Relaxed structures from a DFT study of interstitial Ru in GeSe (Pnma)

They can include metastable forms and reference structures, such as a clean host or a free molecule. Learned potentials proposed many of the starting structures, and made any amorphous part.

A periodic cell (Ge24RuSe24, charge -1, net moment 1 μB), relaxed in r2SCAN+rVV10 with forces of up to 0.12 eV/Å left:
49
Lattice="0 -3.7969 -9.0978 0 -11.3908 0 -10.9665 0 -4.5489" pbc="T T T"
Ge -9.855 -14.173 -13.006
Se -9.386 -4.76 -11.495
Se -9.357 -12.231 -11.376
Ge -6.812 -12.228 -10.88
Se -9.243 -8.412 -10.805
Ge -6.862 -4.613 -10.839
Ge -6.643 -8.457 -10.714
Ge -1.619 -8.681 -9.733
Se -7.125 -2.719 -9.167
Se -7.034 -10.436 -9.078
Se -6.993 -6.453 -9.081
Se -3.85 -12.404 -8.971
Ge -9.583 -10.216 -8.956
Se -3.971 -8.554 -8.976
Se -3.417 -4.781 -9.018
Ge -9.5 -6.72 -8.852
Ge -9.558 -2.856 -8.606
Ru -0.075 -8.729 -7.935
Ge -4.006 -6.528 -7.35
Ge -4.015 -3.04 -7.359
Ge -4.226 -10.5 -7.321
Se -9.339 -12.279 -7.023
Se -9.382 -8.482 -7.041
Se -9.174 -4.615 -6.886
Se -1.516 -2.759 -6.759
Se -1.527 -6.831 -6.737
Se -1.712 -10.344 -6.623
Ge -6.933 -8.501 -6.289
Ge -6.946 -12.391 -6.078
Ge -6.68 -4.602 -6.092
Ge -0.489 -4.73 -5.375
Ge -1.276 -12.338 -5.017
Ge -1.549 -8.568 -4.805
Ge -9.882 -3.381 -4.737
Se -7.356 -10.381 -4.597
Se -7.309 -6.582 -4.591
Se -3.794 -12.368 -4.492
Se -4.039 -8.534 -4.528
Se -3.842 -4.737 -4.545
Se -7.407 -2.848 -4.365
Ge -9.815 -6.797 -4.17
Ge -4.364 -6.562 -2.928
Ge -4.104 -2.895 -2.867
Ge -4.159 -10.479 -2.769
Se -1.727 -10.392 -2.281
Se -1.82 -6.679 -2.268
Se -1.524 -3.008 -2.263
Ge -0.287 -1.27 -0.797
Ge -1.417 -8.586 -0.603

A periodic cell (Ge24RuSe24, charge +1, net moment 1 μB), relaxed in r2SCAN+rVV10 with forces of up to 0.13 eV/Å left:
49
Lattice="0 -3.7969 -9.0978 0 -11.3908 0 -10.9665 0 -4.5489" pbc="T T T"
Ge -9.824 -14.251 -13.015
Ge -10.494 -10.519 -12.756
Se -9.436 -8.352 -11.411
Se -9.304 -4.864 -11.42
Se -9.462 -12.405 -11.306
Ge -6.914 -12.216 -10.976
Ge -6.902 -8.472 -10.893
Ge -6.744 -4.661 -10.834
Ru -10.876 -6.628 -10.197
Ge -1.434 -8.514 -9.419
Ge -1.35 -4.89 -9.447
Se -7.204 -10.364 -9.239
Se -6.981 -6.601 -9.152
Se -3.9 -4.8 -9.179
Se -7.06 -2.764 -9.196
Se -3.924 -8.773 -9.112
Se -3.75 -12.499 -8.997
Ge -9.64 -10.406 -8.6
Ge -9.518 -2.837 -8.646
Ge -9.33 -6.563 -8.397
Ge -4.286 -6.777 -7.501
Se -1.689 -6.738 -7.442
Ge -4.211 -3.018 -7.392
Ge -4.039 -10.608 -7.334
Se -9.268 -12.317 -6.959
Se -9.299 -8.506 -6.869
Se -9.216 -4.687 -6.844
Se -1.66 -2.961 -6.693
Se -1.571 -10.431 -6.57
Ge -6.809 -12.211 -6.266
Ge -6.743 -4.828 -6.153
Ge -6.848 -8.435 -6.049
Ge -1.512 -4.924 -5.268
Ge -1.26 -12.379 -4.987
Se -3.668 -8.542 -4.679
Se -7.051 -2.786 -4.628
Se -3.746 -12.415 -4.479
Se -7.287 -10.414 -4.5
Se -7.388 -6.584 -4.456
Ge -1.198 -8.182 -4.364
Se -3.789 -4.855 -4.439
Ge -9.506 -2.81 -4.168
Ge -4.052 -10.426 -2.908
Ge -4.22 -6.848 -2.871
Ge -4.025 -2.867 -2.744
Se -1.603 -10.499 -2.29
Se -1.749 -6.798 -2.181
Se -1.559 -2.948 -2.131
Ge -1.328 -8.67 -0.583

A periodic cell (Ge48RuSe48, charge +2), relaxed in r2SCAN+rVV10:
97
Lattice="-10.9665 0 9.0978 10.9665 0 9.0978 0 11.3908 9.0978" pbc="T T T"
Se -1.647 0.931 2.292
Ge -1.402 2.84 3.992
Se 3.822 0.945 4.553
Ge 1.287 0.864 5.07
Ge 1.291 4.832 5.063
Ge -4.063 0.941 6.241
Se -1.505 0.862 6.665
Se 1.597 2.849 6.713
Se -1.509 4.829 6.661
Se 1.642 6.677 6.8
Ge 4.162 2.849 7.412
Ge -0.728 2.849 8.14
Ge -1.321 6.632 8.473
Se -3.571 2.847 8.616
Se 3.868 0.951 9.073
Se -7.143 1.109 9.064
Se 7.083 2.841 9.129
Se 3.869 4.748 9.067
Se -3.873 6.584 9.12
Ge 1.382 0.959 9.634
Ge 1.383 4.741 9.625
Ge 1.364 8.555 9.588
Ge -9.684 0.977 9.695
Ru -5.638 2.846 10.218
Ge -3.954 1.145 10.48
Ge -3.953 4.542 10.483
Ge 6.813 0.926 10.833
Ge 6.818 4.753 10.835
Ge -4.119 8.511 10.882
Se 1.622 2.855 11.335
Se 1.608 6.648 11.295
Se 1.615 10.435 11.329
Se -1.689 1.012 11.41
Se -9.47 2.851 11.419
Se -1.688 4.676 11.411
Se -1.622 8.488 11.364
Ge 4.133 2.853 11.897
Ge -6.856 6.636 11.889
Ge 4.119 6.645 11.878
Ge 4.111 10.456 11.882
Ge -7.057 2.841 12.076
Ge -1.412 6.628 13.097
Ge -1.355 10.405 13.073
Ge -1.433 2.843 13.192
Se 3.862 0.946 13.591
Se 7.074 2.841 13.64
Se -7.143 4.74 13.648
Se 3.855 4.76 13.588
Se 7.108 6.678 13.594
Se -7.101 8.538 13.583
Se 3.859 8.557 13.578
Se -3.855 10.396 13.605
Se -3.892 6.59 13.664
Se -3.89 2.843 13.799
Ge 1.36 0.921 14.148
Ge 1.355 4.787 14.162
Ge 1.372 8.495 14.238
Ge 6.898 4.742 15.331
Ge -4.171 8.525 15.311
Ge 6.795 8.549 15.298
Ge -4.102 0.935 15.46
Ge -4.104 4.748 15.461
Se 1.552 2.848 15.806
Se 1.736 6.608 15.936
Se -1.662 8.518 15.949
Se 9.302 8.555 15.945
Se 1.649 10.41 15.905
Se -1.614 0.92 15.992
Se -1.617 4.768 15.997
Ge 4.033 2.855 16.312
Ge 4.26 6.636 16.523
Ge -6.809 6.656 16.461
Ge 4.165 10.431 16.476
Ge -6.707 10.453 16.51
Ge -1.324 10.445 17.575
Ge -1.38 2.84 17.682
Ge -1.383 6.664 17.697
Ge 9.584 10.413 17.688
Se 3.822 4.589 18.174
Se 3.88 8.533 18.186
Se -7.082 8.554 18.173
Se -3.877 10.494 18.218
Se -3.881 6.676 18.252
Se 7.088 10.393 18.253
Ge 1.358 8.534 18.7
Ge 1.274 4.722 18.792
Ge -4.119 8.561 19.976
Se 1.615 6.647 20.434
Se 1.606 10.444 20.403
Se -1.644 4.75 20.487
Se -1.622 8.59 20.461
Ge 4.121 10.45 20.979
Ge -1.357 6.67 22.169
Ge -1.411 10.449 22.194
Se -3.894 10.491 22.755
Ge 1.375 8.598 23.331
Se 1.735 10.493 25.026

A periodic cell (Ge48RuSe48), relaxed in r2SCAN+rVV10:
97
Lattice="-10.9665 0 9.0978 10.9665 0 9.0978 0 11.3908 9.0978" pbc="T T T"
Se -1.613 0.955 2.326
Ge -1.387 2.884 4.028
Se 3.905 0.969 4.557
Ge 1.375 0.936 5.108
Ge 1.342 4.777 5.121
Ge -4.047 0.942 6.259
Se -1.514 0.887 6.689
Se -1.513 4.813 6.719
Se 1.646 2.856 6.8
Se 1.682 6.667 6.823
Ge 4.168 2.847 7.396
Ge -1.176 2.814 8.356
Se -3.733 2.947 8.448
Ge -1.288 6.61 8.533
Se -7.098 1.111 9.033
Se 3.864 0.95 9.081
Se 3.904 4.754 9.082
Se 7.119 2.86 9.176
Se -3.841 6.591 9.175
Ge 1.352 0.951 9.642
Ge 1.408 4.765 9.627
Ge 1.397 8.587 9.625
Ge -9.638 0.977 9.702
Ru -5.521 2.775 10.189
Ge -3.903 4.499 10.474
Ge 6.85 0.945 10.878
Ge 6.862 4.788 10.866
Ge -4.087 8.513 10.919
Ge -4.436 0.873 11.128
Se 1.636 2.857 11.334
Se 1.656 6.673 11.319
Se 1.671 10.473 11.337
Se -1.789 1.014 11.382
Se -9.4 2.857 11.406
Se -1.627 4.66 11.382
Se -1.583 8.488 11.386
Ge 4.147 2.856 11.896
Ge -6.826 6.643 11.889
Ge 4.17 6.661 11.904
Ge 4.24 10.476 11.929
Ge -6.959 2.868 12.044
Ge -1.363 2.774 13.12
Ge -1.373 6.606 13.096
Ge -1.324 10.413 13.098
Se 3.869 0.951 13.588
Se -7.098 4.753 13.644
Se 3.869 4.761 13.591
Se 7.154 6.739 13.601
Se -7.085 8.533 13.588
Se 3.913 8.548 13.626
Se -3.825 10.393 13.618
Se 7.089 2.875 13.672
Se -3.851 6.58 13.669
Se -3.824 2.817 13.833
Ge 1.355 4.782 14.13
Ge 1.363 0.916 14.168
Ge 1.413 8.542 14.19
Ge -4.117 8.524 15.343
Ge 6.877 4.766 15.409
Ge 6.884 8.517 15.391
Ge -4.066 0.92 15.515
Ge -4.075 4.735 15.463
Se 1.566 2.865 15.806
Se 1.671 6.639 15.879
Se -1.621 8.519 15.928
Se 1.675 10.433 15.897
Se -1.572 0.923 16.047
Se -1.588 4.75 16.01
Se 9.387 8.539 16.015
Ge 4.049 2.898 16.325
Ge 4.189 6.638 16.468
Ge -6.769 6.664 16.489
Ge 4.178 10.438 16.488
Ge -6.652 10.46 16.504
Ge -1.415 10.455 17.611
Ge -1.345 2.853 17.725
Ge -1.345 6.67 17.676
Ge 9.624 10.415 17.741
Se 3.818 4.673 18.142
Se -3.841 6.669 18.242
Se 3.888 8.531 18.174
Se -7.055 8.573 18.185
Se -3.898 10.529 18.178
Se 7.119 10.403 18.3
Ge 1.372 8.535 18.718
Ge 1.306 4.739 18.777
Ge -4.101 8.639 19.871
Se 1.64 6.647 20.442
Se -1.6 8.643 20.422
Se 1.622 10.438 20.427
Se -1.603 4.791 20.508
Ge 4.131 10.446 20.987
Ge -1.367 10.521 22.141
Ge -1.359 6.753 22.166
Se -3.845 10.447 22.882
Ge 1.384 8.583 23.349
Se 1.754 10.485 25.034

A periodic cell (Ge48RuSe48, charge -2), relaxed in r2SCAN+rVV10:
97
Lattice="-10.9665 0 9.0978 10.9665 0 9.0978 0 11.3908 9.0978" pbc="T T T"
Se -1.555 0.886 2.327
Ge -1.416 2.806 3.922
Se 3.735 1.029 4.51
Ge 1.089 0.899 4.834
Ge 1.12 4.679 4.903
Ru 0.028 2.785 5.804
Ge -4.094 1.037 6.255
Se -1.677 4.715 6.829
Se 1.61 6.485 6.793
Se -1.624 1.076 6.92
Ge 4.172 2.825 7.545
Se 1.664 2.818 7.613
Ge -1.258 6.654 8.485
Ge -1.428 2.925 8.617
Se -7.066 0.904 8.924
Se -3.8 6.668 9.123
Se 3.961 0.874 9.243
Se 7.16 2.829 9.192
Se -3.933 2.929 9.179
Se 3.971 4.779 9.233
Ge -9.552 0.876 9.48
Ge 1.392 0.999 9.518
Ge 1.407 4.732 9.567
Ge 1.408 8.477 9.63
Ge -4.182 0.995 10.819
Ge -4.065 8.537 10.837
Ge 6.888 0.902 10.856
Ge -4.126 4.831 10.86
Ge 6.976 4.788 10.915
Se -9.294 2.796 11.137
Se 1.665 10.432 11.222
Se 1.578 2.851 11.345
Se -1.666 1.035 11.383
Se 1.7 6.728 11.431
Se -1.574 8.539 11.446
Se -1.626 4.78 11.456
Ge 4.059 2.841 11.847
Ge -6.826 2.808 11.883
Ge -6.761 6.533 12.02
Ge 4.167 6.743 11.961
Ge 4.145 10.528 11.955
Ge -1.377 2.87 13.129
Ge -1.333 6.654 13.152
Ge -1.253 10.438 13.173
Se 3.876 0.916 13.584
Se 7.09 2.87 13.565
Se -7.304 4.64 13.593
Se 3.886 4.757 13.591
Se 7.262 6.674 13.579
Se -3.885 2.871 13.69
Se -7.024 8.41 13.702
Se 3.899 8.656 13.689
Se -3.834 6.667 13.768
Se -3.807 10.45 13.76
Ge 1.375 0.904 14.087
Ge 1.388 4.787 14.114
Ge 1.402 8.659 14.236
Ge 6.773 4.854 15.188
Ge -4.146 0.906 15.334
Ge 6.834 8.472 15.252
Ge -4.104 4.742 15.446
Ge -4.071 8.584 15.484
Se 1.636 2.833 15.791
Se 1.651 6.666 15.846
Se -1.635 0.917 15.908
Se 9.364 8.533 15.89
Se 1.632 10.536 15.937
Se -1.599 4.722 15.976
Se -1.572 8.562 16.072
Ge 4.154 2.828 16.334
Ge -6.83 10.375 16.349
Ge 4.15 6.67 16.383
Ge -6.854 6.545 16.461
Ge 4.117 10.48 16.48
Ge -1.32 2.788 17.629
Ge 9.67 10.396 17.584
Ge -1.339 6.623 17.704
Ge -1.343 10.389 17.895
Se 3.899 4.742 18.051
Se -7.071 8.505 18.079
Se 3.883 8.525 18.138
Se -3.902 10.555 18.134
Se -3.826 6.632 18.244
Se 7.176 10.419 18.237
Ge 1.408 4.635 18.514
Ge 1.39 8.659 18.685
Ge -4.098 8.62 19.876
Se 1.705 6.596 20.229
Se -1.609 8.719 20.212
Se -1.419 4.625 20.422
Se 1.675 10.319 20.557
Ge 4.13 10.338 21.031
Ge -0.291 6.484 21.849
Ge -1.349 10.435 22.049
Se -3.855 10.434 22.696
Ge 1.449 8.422 23.304
Se 1.62 10.394 24.913

A periodic cell (Ge48RuSe48, charge -1, net moment 1 μB), relaxed in r2SCAN+rVV10:
97
Lattice="-10.9665 0 9.0978 10.9665 0 9.0978 0 11.3908 9.0978" pbc="T T T"
Se -1.574 0.889 2.301
Ge -1.427 2.8 3.889
Se 3.786 1.058 4.508
Ge 1.123 4.708 4.887
Ge 1.297 0.955 4.986
Ru 0.02 2.802 5.774
Ge -4.077 1.045 6.253
Se -1.627 4.652 6.821
Se 1.613 6.497 6.795
Se -1.61 1.076 6.912
Ge 4.169 2.854 7.543
Se 1.652 2.848 7.62
Ge -1.151 6.644 8.434
Ge -1.439 2.892 8.649
Se -7.072 0.915 8.956
Se -3.721 6.651 9.1
Se 3.965 0.885 9.218
Se 7.156 2.835 9.164
Se -3.931 2.926 9.186
Se 3.966 4.787 9.256
Ge -9.557 0.898 9.515
Ge 1.393 0.994 9.532
Ge 1.404 4.736 9.596
Ge 1.376 8.501 9.728
Ge 6.863 0.906 10.818
Ge -4.166 0.995 10.835
Ge -4.054 8.526 10.791
Ge -4.092 4.845 10.853
Ge 6.974 4.785 10.9
Se -9.284 2.834 11.138
Se 1.585 2.841 11.348
Se 1.668 10.486 11.318
Se -1.652 1.037 11.386
Se -1.603 4.794 11.463
Se 1.707 6.719 11.48
Se -1.567 8.554 11.467
Ge 4.07 2.824 11.859
Ge -6.828 2.87 11.856
Ge -6.747 6.569 12.012
Ge 4.195 6.718 11.965
Ge 4.169 10.505 11.959
Ge -1.37 2.878 13.133
Ge -1.334 6.657 13.175
Ge -1.292 10.445 13.161
Se 7.093 2.871 13.549
Se 3.892 0.908 13.594
Se -7.302 4.678 13.585
Se 3.898 4.74 13.6
Se 7.289 6.664 13.564
Se -3.875 2.866 13.697
Se -7.025 8.422 13.708
Se 3.934 8.638 13.691
Se -3.835 6.672 13.767
Se -3.789 10.452 13.752
Ge 1.387 0.901 14.104
Ge 1.396 4.769 14.126
Ge 1.425 8.604 14.158
Ge 6.798 4.848 15.165
Ge 6.87 8.457 15.254
Ge -4.093 0.907 15.355
Ge -4.101 4.741 15.441
Ge -4.056 8.581 15.488
Se 1.648 2.828 15.813
Se 1.662 6.674 15.832
Se -1.596 0.922 15.903
Se 9.401 8.53 15.865
Se 1.649 10.536 15.863
Se -1.597 4.727 15.971
Se -1.56 8.564 16.068
Ge 4.162 2.827 16.349
Ge 4.161 6.676 16.371
Ge -6.83 10.38 16.389
Ge -6.851 6.565 16.508
Ge 4.168 10.496 16.465
Ge -1.316 2.8 17.629
Ge 9.683 10.391 17.576
Ge -1.333 6.625 17.696
Ge -1.336 10.386 17.892
Se 3.912 4.755 18.052
Se -7.106 8.521 18.13
Se 3.884 8.548 18.106
Se -3.894 10.561 18.143
Se -3.821 6.639 18.24
Se 7.179 10.416 18.206
Ge 1.418 4.664 18.501
Ge 1.391 8.667 18.698
Ge -4.081 8.621 19.876
Se 1.706 6.619 20.226
Se -1.587 8.722 20.199
Se -1.42 4.628 20.406
Se 1.688 10.338 20.552
Ge 4.142 10.34 21.037
Ge -0.308 6.504 21.833
Ge -1.33 10.438 22.047
Se -3.833 10.433 22.709
Ge 1.445 8.434 23.308
Se 1.627 10.392 24.929

A periodic cell (Ge48RuSe48, charge +1, net moment 1 μB), relaxed in r2SCAN+rVV10:
97
Lattice="-10.9665 0 9.0978 10.9665 0 9.0978 0 11.3908 9.0978" pbc="T T T"
Se -1.629 0.935 2.321
Ge -1.405 2.847 4.033
Se 3.858 0.953 4.578
Ge 1.321 0.905 5.125
Ge 1.317 4.771 5.122
Ge -4.055 0.926 6.272
Se -1.519 0.865 6.702
Se -1.527 4.813 6.689
Se 1.605 2.841 6.804
Se 1.662 6.659 6.826
Ge 4.143 2.839 7.4
Ge -1.068 2.82 8.3
Se -3.701 2.952 8.483
Ge -1.311 6.624 8.49
Se -7.112 1.093 9.046
Se 3.873 0.942 9.084
Se 3.885 4.736 9.089
Se 7.108 2.838 9.155
Se -3.861 6.593 9.16
Ge 1.376 0.94 9.64
Ge 1.389 4.745 9.634
Ge 1.383 8.561 9.621
Ge -9.649 0.973 9.712
Ru -5.549 2.765 10.215
Ge -3.908 4.507 10.466
Ge 6.831 0.925 10.854
Ge 6.849 4.752 10.869
Ge -4.102 8.51 10.911
Ge -4.251 0.891 10.959
Se 1.626 2.842 11.339
Se 1.633 6.653 11.321
Se 1.661 10.449 11.349
Se -1.75 1.026 11.379
Se -9.424 2.844 11.423
Se -1.642 4.671 11.397
Se -1.599 8.488 11.378
Ge 4.136 2.842 11.903
Ge -6.835 6.622 11.902
Ge 4.145 6.643 11.896
Ge 4.168 10.471 11.927
Ge -6.996 2.841 12.071
Ge -1.389 6.619 13.099
Ge -1.347 10.401 13.096
Ge -1.394 2.808 13.154
Se 3.867 0.937 13.602
Se 3.861 4.751 13.594
Se 7.123 6.71 13.569
Se -7.089 8.518 13.599
Se 3.89 8.558 13.6
Se -3.842 10.388 13.628
Se 7.073 2.842 13.686
Se -7.116 4.731 13.657
Se -3.866 6.585 13.683
Se -3.849 2.839 13.831
Ge 1.367 0.905 14.164
Ge 1.358 4.78 14.15
Ge 1.389 8.519 14.225
Ge -4.144 8.521 15.342
Ge 6.821 8.527 15.297
Ge 6.865 4.723 15.423
Ge -4.076 0.925 15.485
Ge -4.082 4.745 15.481
Se 1.559 2.848 15.815
Se 1.708 6.619 15.91
Se 1.663 10.412 15.918
Se -1.587 0.92 16.017
Se -1.595 4.752 16.014
Se -1.646 8.522 15.978
Se 9.328 8.545 15.962
Ge 4.035 2.857 16.314
Ge -6.79 6.644 16.493
Ge 4.23 6.623 16.507
Ge -6.683 10.436 16.516
Ge 4.175 10.422 16.493
Ge -1.382 10.448 17.641
Ge -1.359 2.837 17.713
Ge -1.361 6.654 17.707
Ge 9.598 10.404 17.704
Se 3.844 4.612 18.161
Se 3.889 8.519 18.192
Se -7.07 8.55 18.195
Se -3.898 10.503 18.248
Se -3.856 6.653 18.267
Se 7.102 10.389 18.278
Ge 1.369 8.519 18.721
Ge 1.313 4.722 18.799
Ge -4.091 8.562 19.959
Se -1.585 8.613 20.43
Se 1.62 10.426 20.426
Se -1.615 4.748 20.513
Se 1.633 6.635 20.454
Ge 4.129 10.434 20.999
Ge -1.358 10.49 22.145
Ge -1.375 6.703 22.178
Se -3.855 10.487 22.784
Ge 1.384 8.575 23.349
Se 1.746 10.476 25.039

A periodic cell (Ge48RuSe48, charge +2), relaxed in r2SCAN+rVV10:
97
Lattice="-10.9665 0 9.0978 10.9665 0 9.0978 0 11.3908 9.0978" pbc="T T T"
Se -1.614 0.932 2.341
Ge -1.35 2.849 4.046
Se 3.853 0.94 4.552
Ge 1.338 0.927 5.099
Ge 1.348 4.738 5.093
Ge -4.094 0.927 6.302
Se -1.601 0.927 6.846
Se 1.599 2.84 6.795
Se -1.646 4.765 6.81
Se 1.603 6.65 6.798
Ge 4.101 2.874 7.359
Ge -1.429 2.829 8.543
Ge -1.325 6.639 8.514
Se -7.098 0.939 9.043
Se 3.929 0.932 9.012
Se -3.988 2.912 8.962
Se 3.736 4.693 9.14
Se 7.078 2.852 9.205
Se -3.835 6.64 9.155
Ge 1.444 0.935 9.505
Ge -9.669 0.937 9.731
Ge 1.205 4.731 9.721
Ge 1.302 8.517 9.679
Ge -4.74 0.922 10.454
Ge -4.18 4.714 10.78
Se -1.922 0.932 10.924
Ge 6.848 0.931 10.901
Ge 6.851 4.755 10.9
Ge -4.122 8.494 10.9
Se 1.634 2.673 11.368
Se -9.366 2.838 11.392
Se -1.621 4.668 11.425
Se 1.573 6.62 11.392
Se 1.593 10.424 11.384
Se -1.623 8.475 11.465
Ge -6.879 2.839 11.947
Ge 4.099 6.613 11.896
Ge -6.861 6.65 11.912
Ge 4.08 10.431 11.945
Ge 4.176 2.817 11.993
Ru 0.146 0.932 12.533
Ge -1.54 2.63 12.795
Ge -1.363 10.403 13.147
Ge -1.384 6.596 13.194
Se -7.104 4.744 13.628
Se 3.85 4.737 13.639
Se 3.864 8.512 13.611
Se 3.973 0.948 13.729
Se -3.813 2.754 13.711
Se 7.108 2.839 13.7
Se -3.886 6.567 13.668
Se 7.077 6.675 13.664
Se -7.111 8.528 13.659
Se -3.869 10.405 13.693
Ge 1.35 4.717 14.202
Ge 1.347 8.52 14.191
Ge 1.561 0.937 14.394
Ge -4.095 4.704 15.402
Ge 6.816 4.76 15.379
Ge -4.145 8.484 15.381
Ge 6.877 8.529 15.404
Ge -4.066 0.922 15.495
Se 1.599 6.613 15.9
Se -1.637 8.484 15.894
Se 1.603 10.41 15.898
Se 1.639 2.838 15.971
Se -1.606 4.671 15.961
Se 9.364 8.58 15.97
Se -1.61 0.928 16.112
Ge 4.179 2.918 16.487
Ge -6.873 6.585 16.549
Ge 4.091 6.681 16.544
Ge -6.795 10.354 16.486
Ge 4.109 10.389 16.455
Ge -1.327 6.615 17.605
Ge -1.429 10.415 17.64
Ge -1.399 2.837 17.771
Ge 9.569 10.414 17.778
Se -3.991 10.329 18.065
Se 3.833 4.768 18.224
Se -3.839 6.606 18.244
Se -7.146 8.5 18.221
Se 3.743 8.575 18.244
Se 7.078 10.401 18.302
Ge 1.318 4.746 18.785
Ge 1.211 8.543 18.826
Ge -4.173 8.524 19.88
Se 1.583 6.645 20.497
Se -1.619 8.579 20.524
Se 1.646 10.59 20.47
Se -1.616 4.768 20.555
Ge 4.191 10.458 21.115
Ge -1.542 10.621 21.89
Ge -1.386 6.646 22.289
Se -3.815 10.479 22.813
Ge 1.354 8.547 23.298
Se 1.636 10.428 25.067

A periodic cell (Ge24RuSe24, charge +2), relaxed in r2SCAN+rVV10 with forces of up to 0.12 eV/Å left:
49
Lattice="0 -3.7969 -9.0978 0 -11.3908 0 -10.9665 0 -4.5489" pbc="T T T"
Se -9.038 -12.318 -11.477
Se -9.302 -8.512 -11.451
Se -9.258 -4.73 -11.461
Ge -6.764 -4.704 -10.969
Ge -6.644 -12.322 -10.69
Ge -6.982 -8.554 -10.698
Ge -1.47 -8.761 -9.706
Ge -1.245 -4.856 -9.553
Se -7.064 -6.597 -9.224
Se -7.073 -2.855 -9.179
Se -7.18 -10.418 -9.079
Se -3.754 -4.719 -9.145
Se -3.571 -12.304 -9.012
Se -3.869 -8.591 -9.021
Ge -9.593 -6.622 -8.669
Ge -9.709 -10.43 -8.57
Ge -9.593 -2.819 -8.64
Ge -4.223 -2.864 -7.473
Ge -4.157 -6.613 -7.424
Ge -4.04 -10.479 -7.301
Se -9.289 -4.732 -6.973
Se -9.258 -12.352 -6.932
Se -9.264 -8.467 -6.937
Se -1.585 -10.425 -6.686
Se -1.708 -6.576 -6.745
Se -1.759 -2.838 -6.66
Ge -6.805 -4.57 -6.406
Ge -6.78 -12.305 -6.329
Ge -6.745 -8.541 -6.313
Ge -1.329 -12.326 -5.016
Ge -1.452 -8.422 -5.024
Ge -1.467 -4.749 -4.975
Se -7.156 -10.419 -4.668
Se -3.961 -8.622 -4.675
Se -7.116 -6.511 -4.73
Se -7.171 -2.793 -4.624
Se -4.032 -4.512 -4.499
Se -3.817 -12.258 -4.295
Ge -9.627 -2.793 -4.079
Ge -9.592 -10.419 -4.017
Ge -9.591 -6.64 -4.008
Ge -5.219 -6.05 -3.015
Ge -3.637 -10.305 -2.851
Ge -4.122 -2.745 -2.615
Se -2.062 -6.899 -2.278
Se -1.282 -10.535 -2.205
Ru -4.375 -8.091 -2.217
Se -1.648 -2.938 -2.164
Ge -0.973 -8.512 -0.663

A periodic cell (Ge48RuSe48, charge +2), relaxed in r2SCAN+rVV10:
97
Lattice="-10.9665 0 9.0978 10.9665 0 9.0978 0 11.3908 9.0978" pbc="T T T"
Se -1.645 0.955 2.324
Ge -1.447 2.88 4.064
Se 3.867 0.974 4.566
Ge 1.351 0.953 5.098
Ge 1.339 4.76 5.09
Ge -3.744 1.035 6.248
Se 1.6 2.871 6.798
Se -2.075 4.477 6.833
Se 1.554 6.642 6.815
Se -1.353 0.867 6.899
Ru -4.418 3.298 6.904
Ge 4.12 2.869 7.386
Ge -1.526 6.46 8.45
Ge -1.11 2.855 8.516
Se 3.867 0.945 9.074
Se -7.074 0.952 9.112
Se 3.847 4.768 9.083
Se 7.076 2.855 9.175
Se -3.945 6.636 9.172
Se -3.703 2.926 9.256
Ge 1.346 4.74 9.64
Ge 1.327 8.59 9.605
Ge 1.361 0.95 9.666
Ge -9.627 0.994 9.661
Ge -4.198 0.933 10.832
Ge 6.822 0.916 10.842
Ge -4.119 4.815 10.945
Ge 6.818 4.761 10.868
Ge -4.152 8.556 10.853
Se 1.579 6.684 11.318
Se 1.621 10.474 11.33
Se -1.674 0.974 11.417
Se -9.379 2.851 11.408
Se 1.653 2.855 11.37
Se -1.653 8.553 11.445
Se -1.622 4.806 11.473
Ge 4.188 2.751 11.841
Ge 4.078 6.812 11.769
Ge 4.13 10.488 11.947
Ge -6.86 2.866 11.964
Ge -6.86 6.656 11.963
Ge -1.38 2.856 13.134
Ge -1.351 10.461 13.116
Ge 9.511 6.603 13.214
Ge -1.376 6.689 13.182
Se 3.839 4.841 13.443
Se 3.883 0.928 13.586
Se 6.979 2.756 13.55
Se 3.807 8.568 13.615
Se -3.866 2.883 13.718
Se -7.123 4.763 13.659
Se 6.903 6.832 13.663
Se -7.119 8.545 13.67
Se -3.87 6.681 13.762
Se -3.883 10.466 13.847
Ge 1.396 0.965 14.166
Ge 1.347 4.733 14.223
Ge 1.324 8.601 14.185
Ge 5.713 5.319 15.167
Ge -4.102 1.008 15.444
Ge -4.092 4.757 15.445
Ge 6.808 8.694 15.446
Ge -4.097 8.519 15.533
Se 1.86 2.855 15.864
Se 1.61 6.646 15.892
Se 9.295 8.499 15.943
Se 1.651 10.443 15.917
Se -1.598 0.954 16.009
Se -1.579 4.738 16.02
Se -1.588 8.524 16.028
Ge -6.898 6.652 16.446
Ge -6.861 10.448 16.426
Ge 4.155 10.477 16.422
Ge 4.276 2.828 16.641
Ge 3.953 6.598 16.637
Ge -1.389 2.829 17.735
Ge -1.38 6.631 17.745
Ge 9.598 10.394 17.68
Ge -1.313 10.386 17.753
Se -7.127 8.574 18.136
Se -3.89 6.646 18.238
Se 3.891 8.524 18.152
Se 7.092 10.422 18.22
Se -3.845 10.499 18.174
Se 3.793 4.739 18.27
Ge 1.241 4.745 18.83
Ge 1.319 8.531 18.774
Ge -4.198 8.589 19.884
Se -1.651 4.771 20.549
Se 1.586 6.66 20.495
Se 1.62 10.426 20.452
Se -1.703 8.525 20.599
Ge 4.128 10.401 21.024
Ge -1.39 10.472 22.24
Se -3.888 10.523 22.818
Ge 1.335 8.557 23.308
Se 1.607 10.476 24.996
